Relaxed structures: Y2NCl3

In Y2NCl3, a fraction x of the Cl atoms was replaced by Br. Every composition used one cell of 12 atoms with 6 of these sites, and the atoms and the lattice relaxed.

Y4N2BrCl5 (Cm), relaxed in r2SCAN (VASP):
{"group": "Cm", "cell": {"a": 15.795, "b": 3.84, "c": 10.645, "beta": 120.01}, "sites": [["Br", "2a", 0.3456, 0.5, 0.9826], ["Cl", "2a", 0.0521, 0.5, 0.2531], ["Cl", "2a", 0.1643, 0, 0.0117], ["Cl", "2a", 0.2241, 0.5, 0.6125], ["Cl", "2a", 0.2731, 0, 0.3854], ["Cl", "2a", 0.4471, 0, 0.7501], ["N", "2a", 0.0746, 0, 0.6563], ["N", "2a", 0.4233, 0.5, 0.3453], ["Y", "2a", 0.0867, 0, 0.4556], ["Y", "2a", 0.1343, 0.5, 0.7901], ["Y", "2a", 0.3637, 0, 0.2116], ["Y", "2a", 0.411, 0.5, 0.5456]]}

Y4N2BrCl5 (Cm), relaxed in PBEsol (VASP):
{"group": "Cm", "cell": {"a": 15.612, "b": 3.803, "c": 10.562, "beta": 120.17}, "sites": [["Br", "2a", 0.3469, 0.5, 0.9841], ["Cl", "2a", 0.0515, 0.5, 0.2534], ["Cl", "2a", 0.1635, 0, 0.0101], ["Cl", "2a", 0.2251, 0.5, 0.6138], ["Cl", "2a", 0.272, 0, 0.3845], ["Cl", "2a", 0.4476, 0, 0.7498], ["N", "2a", 0.0751, 0, 0.6566], ["N", "2a", 0.4226, 0.5, 0.345], ["Y", "2a", 0.087, 0, 0.4558], ["Y", "2a", 0.1353, 0.5, 0.7902], ["Y", "2a", 0.3628, 0, 0.2113], ["Y", "2a", 0.4106, 0.5, 0.5454]]}

Y4N2Br3Cl3 (Cm), relaxed in r2SCAN (VASP):
{"group": "Cm", "cell": {"a": 16.773, "b": 3.844, "c": 10.991, "beta": 122.32}, "sites": [["Br", "2a", 0.0472, 0.5, 0.238], ["Br", "2a", 0.1569, 0, 0.0166], ["Br", "2a", 0.231, 0.5, 0.6223], ["Cl", "2a", 0.2851, 0, 0.3869], ["Cl", "2a", 0.3272, 0.5, 0.9931], ["Cl", "2a", 0.4545, 0, 0.7428], ["N", "2a", 0.0759, 0, 0.6555], ["N", "2a", 0.4251, 0.5, 0.3446], ["Y", "2a", 0.0821, 0, 0.4572], ["Y", "2a", 0.1345, 0.5, 0.7896], ["Y", "2a", 0.3627, 0, 0.2116], ["Y", "2a", 0.4178, 0.5, 0.5419]]}

Y4N2Br3Cl3 (Cm), relaxed in PBEsol (VASP):
{"group": "Cm", "cell": {"a": 16.547, "b": 3.805, "c": 10.905, "beta": 122.46}, "sites": [["Br", "2a", 0.2673, 0, 0.3758], ["Br", "2a", 0.3445, 0.5, 0.9851], ["Br", "2a", 0.4528, 0, 0.7613], ["Cl", "2a", 0.0455, 0.5, 0.2579], ["Cl", "2a", 0.1716, 0, 0.0055], ["Cl", "2a", 0.2164, 0.5, 0.6148], ["N", "2a", 0.0754, 0, 0.6558], ["N", "2a", 0.4236, 0.5, 0.3441], ["Y", "2a", 0.0828, 0, 0.4586], ["Y", "2a", 0.1382, 0.5, 0.7887], ["Y", "2a", 0.3646, 0, 0.2101], ["Y", "2a", 0.4172, 0.5, 0.5423]]}

Y4N2Br5Cl (Cm), relaxed in PBEsol (VASP):
{"group": "Cm", "cell": {"a": 16.865, "b": 3.821, "c": 10.955, "beta": 121.95}, "sites": [["Br", "2a", 0.0481, 0.5, 0.2416], ["Br", "2a", 0.1651, 0, 0.0147], ["Br", "2a", 0.2757, 0, 0.3852], ["Br", "2a", 0.3377, 0.5, 0.983], ["Br", "2a", 0.4538, 0, 0.7599], ["Cl", "2a", 0.212, 0.5, 0.6118], ["N", "2a", 0.0751, 0, 0.6554], ["N", "2a", 0.4267, 0.5, 0.3458], ["Y", "2a", 0.0822, 0, 0.4587], ["Y", "2a", 0.1359, 0.5, 0.786], ["Y", "2a", 0.3668, 0, 0.2135], ["Y", "2a", 0.4209, 0.5, 0.5443]]}

Y2NBr3 (C2/m), relaxed in PBEsol (VASP):
{"group": "C2/m", "cell": {"a": 17.352, "b": 3.822, "c": 11.3, "beta": 123.74}, "sites": [["Br", "4i", 0.0441, 0.5, 0.2485], ["Br", "4i", 0.1644, 0, 0.0092], ["Br", "4i", 0.223, 0.5, 0.6217], ["N", "4i", 0.0749, 0, 0.654], ["Y", "4i", 0.0788, 0, 0.4607], ["Y", "4i", 0.1354, 0.5, 0.7852]]}
